Relaxed structures: Sr2PtNiO6

Films of Sr2PtNiO6 with (11-20) faces were cut to different thicknesses. Each has the bulk's composition, and bare surfaces. The in-plane lattice was held at the bulk's, and all atoms relaxed.

The (11-20) surface of Sr2PtNiO6 (R-3), 5.6 Å film, relaxed in r2SCAN:
20
Lattice="5.4135 0.0111 0 -0.3177 7.7553 0 0 0 18.2341" pbc="T T F"
O 3.842 7.701 6.565
O 1.188 4.035 6.749
Sr -0.004 1.975 7.191
O 2.654 2.029 7.351
Sr -0.228 5.841 7.602
Pt 2.85 0.099 7.914
Ni 2.448 3.85 7.932
O 2.619 5.805 8.19
O 4.273 3.682 8.547
O 0.97 0.235 8.671
O 1.578 3.648 9.564
O 3.689 0.213 9.687
O 5.025 5.845 10.044
Ni 0.1 0.033 10.302
Pt 5.111 3.795 10.32
Sr 2.458 5.797 10.632
O 5.307 1.866 10.883
Sr 2.552 1.908 11.043
O 1.042 7.604 11.485
O 3.802 3.948 11.669

The (11-20) surface of Sr2PtNiO6 (R-3), 5.6 Å film, relaxed in PBEsol:
20
Lattice="5.388 -0.0001 0 -0.3322 7.7293 0 0 0 18.2341" pbc="T T F"
O 3.84 7.67 6.592
O 1.177 4.019 6.75
Sr 0.003 1.974 7.206
O 2.643 2.005 7.347
Sr -0.229 5.822 7.603
Pt 2.84 0.096 7.919
Ni 2.439 3.832 7.939
O 2.589 5.797 8.211
O 4.228 3.675 8.51
O 0.976 0.234 8.648
O 1.552 3.631 9.586
O 3.688 0.189 9.725
O 4.994 5.796 10.023
Ni 0.088 0.032 10.295
Pt 5.076 3.769 10.315
Sr 2.425 5.772 10.631
O 5.273 1.86 10.887
Sr 2.525 1.891 11.028
O 1.019 7.575 11.484
O 3.744 3.924 11.642

The (11-20) surface of Sr2PtNiO6 (R-3), 8.3 Å film, relaxed in r2SCAN:
30
Lattice="5.4135 0.0111 0 -0.3177 7.7553 0 0 0 21.0099" pbc="T T F"
O 4.174 0.009 6.548
O 1.038 4.042 6.756
O 2.574 2.039 7.356
Sr 5.293 2.011 7.432
Sr 5.111 5.896 7.651
Pt 2.738 0.094 7.792
Ni 2.353 3.907 7.883
O 2.596 5.809 8
O 4.133 3.692 8.805
O 1.013 0.3 8.858
O 3.813 0.136 9.456
O 1.504 3.724 9.468
O -0.168 5.864 10.101
Ni 0 0 10.505
Sr 2.617 1.919 10.534
Pt -0.159 3.878 10.505
Sr 2.479 5.848 10.476
O 5.264 1.902 10.909
O 3.592 4.042 11.542
O 1.283 7.63 11.554
O 0.963 4.075 12.204
O 4.083 7.467 12.152
O 2.5 1.958 13.01
Ni 2.743 3.86 13.127
Pt 2.358 7.673 13.218
Sr -0.015 1.87 13.359
Sr -0.197 5.755 13.578
O 2.522 5.727 13.654
O 4.058 3.725 14.254
O 0.921 7.757 14.461

The (11-20) surface of Sr2PtNiO6 (R-3), 8.3 Å film, relaxed in PBEsol:
30
Lattice="5.388 -0.0001 0 -0.3322 7.7293 0 0 0 21.0099" pbc="T T F"
O 3.82 7.721 6.549
O 1.021 4.023 6.774
O 2.555 2.019 7.347
Sr 5.27 1.981 7.422
Sr 5.067 5.856 7.657
Pt 2.722 0.083 7.791
Ni 2.343 3.881 7.898
O 2.58 5.791 8.022
O 1.005 0.274 8.817
O 4.125 3.65 8.791
O 3.812 0.134 9.462
O 1.503 3.718 9.501
O -0.205 5.836 10.093
Ni 0 0 10.505
Sr 2.603 1.894 10.531
Pt -0.166 3.865 10.505
Sr 2.453 5.835 10.479
O 5.261 1.893 10.917
O 3.552 4.011 11.509
O 1.244 7.595 11.548
O 0.931 4.08 12.219
O 4.051 7.456 12.193
O 2.476 1.938 12.988
Ni 2.712 3.849 13.112
Pt 2.334 7.646 13.219
Sr -0.011 1.873 13.353
Sr -0.215 5.748 13.588
O 2.5 5.71 13.663
O 4.034 3.707 14.236
O 1.236 0.008 14.461

The (11-20) surface of Sr2PtNiO6 (R-3), 11.1 Å film, relaxed in r2SCAN:
40
Lattice="5.4135 0.0111 0 -0.3177 7.7553 0 0 0 23.7858" pbc="T T F"
O 4.037 7.699 6.516
O 1.285 4.015 6.708
Sr 0.12 1.972 7.299
O 2.789 1.999 7.324
Sr -0.099 5.801 7.621
Pt 2.99 0.052 7.817
Ni 2.588 3.862 7.855
O 2.805 5.772 8.081
O 1.167 0.18 8.715
O 4.356 3.632 8.687
O 1.723 3.703 9.435
O 3.897 0.107 9.524
O 5.167 5.846 10.101
Ni 0.188 0 10.347
Pt -0.026 3.834 10.375
Sr 2.592 5.781 10.611
O 0.104 1.853 10.726
Sr 2.739 1.886 10.652
O 3.872 3.909 11.644
O 1.154 7.465 11.677
O 1.076 4.174 12.109
O 3.771 7.741 12.142
O 2.444 2.03 13.06
Sr 5.223 2.008 13.134
Sr 5.052 5.869 13.174
Pt 2.574 0.05 13.411
Ni 2.36 3.883 13.439
O 2.476 5.804 13.685
O 4.064 3.788 14.261
O 0.825 0.18 14.351
O 3.606 0.263 15.099
O 1.381 3.703 15.071
O 4.839 5.878 15.705
Ni 5.373 0.032 15.931
Pt 4.971 3.842 15.969
Sr 2.329 5.838 16.165
Sr 2.428 1.911 16.486
O 5.172 1.895 16.462
O 0.945 7.624 17.078
O 3.607 3.951 17.27

The (11-20) surface of Sr2PtNiO6 (R-3), 11.1 Å film, relaxed in PBEsol:
40
Lattice="5.388 -0.0001 0 -0.3322 7.7293 0 0 0 23.7858" pbc="T T F"
O 4.057 7.648 6.536
O 1.296 3.997 6.716
Sr 0.149 1.956 7.273
O 2.804 1.975 7.303
Sr -0.089 5.774 7.632
Pt 2.998 0.041 7.809
Ni 2.608 3.835 7.857
O 2.793 5.754 8.113
O 1.196 0.182 8.659
O 4.373 3.595 8.659
O 3.935 0.092 9.533
O 1.757 3.687 9.465
O -0.248 5.802 10.092
Ni 0.242 0.002 10.313
Pt 0.004 3.813 10.359
Sr 2.599 5.758 10.627
O 0.129 1.843 10.731
Sr 2.751 1.854 10.661
O 3.885 3.863 11.615
O 1.118 7.404 11.705
O 1.078 4.19 12.081
O 4.031 0.002 12.171
O 2.399 2.022 13.055
Sr 5.165 2.01 13.125
Sr 4.985 5.836 13.159
Pt 2.524 0.051 13.427
Ni 2.286 3.863 13.473
O 2.444 5.792 13.693
O 0.771 0.178 14.321
O 3.981 3.772 14.253
O 3.543 0.269 15.127
O 1.332 3.683 15.127
O 4.79 5.84 15.673
Ni 5.308 0.03 15.929
Pt 4.918 3.824 15.977
Sr 2.284 5.82 16.154
Sr 2.379 1.908 16.513
O 5.112 1.889 16.483
O 0.9 7.597 17.07
O 3.527 3.946 17.25
